Relaxed structures: SnGeSiN4

In SnGeSiN4, one Sn atom in 4 was replaced by Ga, Sb or Ce. All runs used one cell of 28 atoms, in which the atoms and the lattice relaxed.

Ga substituting for Sn in SnGeSiN4 (P21/m), 1 in 4, spin-polarized, relaxed in r2SCAN:
28
Lattice="0 -6.1726 0 8.3023 0 -0.0535 4.1042 3.0863 6.9258" pbc="T T T"
N 5.599 -5.396 0.371
N 5.599 -2.32 0.371
Si 5.592 -3.858 1.247
Si 5.658 -0.772 1.23
Ga 2.342 -3.858 1.539
Sn 2.368 -0.772 1.613
N 7.042 -3.858 2.203
N 1.385 -2.391 2.211
N 7.117 -0.772 2.159
N 1.385 0.848 2.211
N 4.178 -3.858 2.279
N 4.297 -0.772 2.307
Ge 7.954 -2.33 2.704
Ge 7.954 0.787 2.704
Ge 4.48 -3.858 4.106
Ge 4.509 -0.772 4.131
N 5.348 -2.318 4.635
N 8.109 -2.309 4.553
N 5.348 0.775 4.635
N 8.109 0.766 4.553
N 11.099 -0.772 4.685
N 11.182 -3.858 4.906
Sn 10.008 -2.316 5.258
Sn 10.008 0.773 5.258
Si 6.755 -2.3 5.651
Si 6.755 0.756 5.651
N 6.744 -0.772 6.539
N 6.768 2.315 6.502

Ga substituting for Sn in SnGeSiN4 (P21/m), 1 in 4, spin-polarized, relaxed in PBE:
28
Lattice="0 -6.2405 0 8.3699 0 -0.0577 4.1346 3.1202 6.9855" pbc="T T T"
N 5.642 -5.454 0.379
N 5.642 -2.346 0.379
Si 5.695 -0.78 1.242
Si 5.622 -3.9 1.266
Ga 2.371 -3.9 1.552
Sn 2.388 -0.78 1.627
N 7.093 -3.9 2.217
N 1.392 -2.419 2.214
N 7.169 -0.78 2.171
N 1.392 0.859 2.214
N 4.209 -3.9 2.298
N 4.332 -0.78 2.325
Ge 8.015 -2.356 2.723
Ge 8.015 0.796 2.723
Ge 4.514 -3.9 4.131
Ge 4.547 -0.78 4.164
N 8.176 -2.335 4.589
N 8.176 0.775 4.589
N 5.388 -2.344 4.688
N 11.176 -0.78 4.705
N 5.388 0.784 4.688
N 11.276 -3.9 4.963
Sn 10.091 -2.341 5.307
Sn 10.091 0.781 5.307
Si 6.815 -2.326 5.694
Si 6.815 0.766 5.694
N 6.805 -0.78 6.587
N 6.831 2.34 6.553

Sb substituting for Sn in SnGeSiN4 (P21/m), 1 in 4, relaxed in r2SCAN:
28
Lattice="0 -6.2284 0 8.3687 0 -0.0334 4.1549 3.1142 7.0311" pbc="T T T"
N 5.704 -5.45 0.407
N 5.704 -2.336 0.407
Si 5.72 -3.893 1.292
Si 5.693 -0.779 1.295
Sb 2.431 -3.893 1.624
Sn 2.439 -0.779 1.608
N 1.313 -2.338 2.185
N 1.313 0.781 2.185
N 7.155 -3.893 2.264
N 7.117 -0.779 2.285
N 4.382 -3.893 2.38
N 4.335 -0.779 2.357
Ge 7.967 -2.331 2.833
Ge 7.967 0.774 2.833
Ge 4.548 -3.893 4.202
Ge 4.537 -0.779 4.184
N 11.171 -3.893 4.742
N 8.199 -2.342 4.652
N 8.199 0.785 4.652
N 5.375 -2.332 4.751
N 11.171 -0.779 4.758
N 5.375 0.775 4.751
Sn 10.101 -2.338 5.385
Sn 10.101 0.78 5.385
Si 6.827 -2.34 5.701
Si 6.827 0.783 5.701
N 6.825 -0.779 6.562
N 6.832 2.336 6.585

Sb substituting for Sn in SnGeSiN4 (P21/m), 1 in 4, relaxed in PBE:
28
Lattice="0 -6.291 0 8.45 0 -0.038 4.1915 3.1455 7.0857" pbc="T T T"
N 5.761 -5.505 0.411
N 5.761 -2.359 0.411
Si 5.774 -3.932 1.298
Si 5.744 -0.786 1.303
Sb 2.45 -3.932 1.645
Sn 2.459 -0.786 1.623
N 1.31 -2.359 2.173
N 1.31 0.787 2.173
N 7.216 -3.932 2.278
N 7.176 -0.786 2.301
N 4.427 -3.932 2.395
N 4.376 -0.786 2.374
Ge 8.038 -2.354 2.851
Ge 8.038 0.781 2.851
Ge 4.597 -3.932 4.239
Ge 4.584 -0.786 4.223
N 11.265 -3.932 4.744
N 8.278 -2.364 4.688
N 8.278 0.791 4.688
N 5.427 -2.355 4.807
N 11.268 -0.786 4.773
N 5.427 0.782 4.807
Sn 10.201 -2.362 5.426
Sn 10.201 0.789 5.426
Si 6.9 -2.363 5.751
Si 6.9 0.791 5.751
N 6.904 -0.786 6.62
N 6.91 2.359 6.635

Ce substituting for Sn in SnGeSiN4 (P21/m), 1 in 4, relaxed in r2SCAN:
28
Lattice="0 -6.2321 0 8.4975 0 -0.0125 4.2358 3.1161 7.0081" pbc="T T T"
N 5.791 -5.464 0.388
N 5.791 -2.326 0.388
Si 5.91 -3.895 1.274
Si 5.739 -0.779 1.293
Sn 2.399 -0.779 1.585
Ce 2.623 -3.895 1.792
N 7.38 -3.895 2.165
N 9.795 -2.29 2.243
N 9.795 0.732 2.243
N 4.331 -0.779 2.341
N 7.151 -0.779 2.309
N 4.673 -3.895 2.433
Ge 8.079 -2.311 2.817
Ge 8.079 0.753 2.817
Ge 4.685 -3.895 4.239
Ge 4.584 -0.779 4.193
N 2.83 -3.895 4.587
N 8.308 -2.364 4.636
N 8.308 0.806 4.636
N 5.449 -2.316 4.791
N 11.36 -0.779 4.835
N 5.449 0.758 4.791
Sn 10.231 -2.349 5.325
Sn 10.231 0.791 5.325
Si 6.941 -2.308 5.696
Si 6.941 0.75 5.696
N 6.975 -0.779 6.528
N 6.939 2.337 6.563

Ce substituting for Sn in SnGeSiN4 (P21/m), 1 in 4, relaxed in PBE:
28
Lattice="0 -6.2894 0 8.5757 0 -0.0105 4.2765 3.1447 7.0697" pbc="T T T"
N 5.843 -5.514 0.397
N 5.843 -2.348 0.397
Si 5.962 -3.931 1.289
Si 5.791 -0.786 1.305
Sn 2.419 -0.786 1.599
Ce 2.644 -3.931 1.81
N 7.447 -3.931 2.179
N 9.887 -2.319 2.256
N 7.215 -0.786 2.326
N 9.887 0.747 2.256
N 4.373 -0.786 2.361
N 4.709 -3.931 2.451
Ge 8.154 -2.332 2.841
Ge 8.154 0.759 2.841
Ge 4.63 -0.786 4.232
Ge 4.734 -3.931 4.276
N 2.852 -3.931 4.611
N 8.386 -2.384 4.68
N 8.386 0.811 4.68
N 5.503 -2.337 4.843
N 5.503 0.765 4.843
N 11.464 -0.786 4.879
Sn 10.328 -2.372 5.376
Sn 10.328 0.799 5.376
Si 7.009 -2.327 5.751
Si 7.009 0.754 5.751
N 7.038 -0.786 6.592
N 7.007 2.359 6.619
